Tetragonal RuIrGa2 from first principles

RuIrGa2 was built from RuNiGa2 (P4/mmm; itself made from CoFe by substitution) by replacing Ni by Ir.

How was it computed?
The geometry is from LDA (GPAW, 650 eV cutoff) under symmetry constraints. Values from the machine-learned potential PET-OMat-S follow a separate relaxation.

Computing times, on virtual CPUs of a shared server
Method | k-points | One run
LDA (GPAW) | 12×12×7 | 80 s on 2 CPUs
PET-OMat-S | n/a | under 1 s on 1 CPU
One run is the wall time to compute the 4-atom cell from scratch, at fixed geometry with those k-points, plus any analysis of its bands, orbitals and charges, which differs between methods.

The density of states is a broadened average over interpolated bands, and can be 20% or more from the value at the Fermi level itself. The Fermi velocity is from interpolated bands, which at times puts it 10 to 20% too low.

Where are the atoms?
data_RuIrGa2
_symmetry_space_group_name_H-M 'P4/mmm'
_symmetry_Int_Tables_number 123
_cell_length_a 2.977
_cell_length_b 2.977
_cell_length_c 5.983
_cell_angle_alpha 90
_cell_angle_beta 90
_cell_angle_gamma 90
loop_
_atom_site_label
_atom_site_fract_x
_atom_site_fract_y
_atom_site_fract_z
Ir1 0.5 0.5 0
Ga1 0 0 0.2576
Ru1 0.5 0.5 0.5

What does the calculation predict?
Formation energy (eV/atom): LDA gives −0.405, PET-OMat-S gives −0.362
Volume per atom (Å³): LDA gives 13.25, PET-OMat-S gives 14.03
Bulk modulus (GPa): PET-OMat-S gives 206
Density of states at E_F (states/eV per atom): LDA gives 0.36
Mean Fermi velocity (10⁵ m/s): LDA gives 6.3

It has no band gap in LDA, and the states at the Fermi level are mainly Ru d and Ir d.

What is known of its stability?
At 0 K, PET-OMat-S finds no imaginary vibration in a supercell of 16 atoms.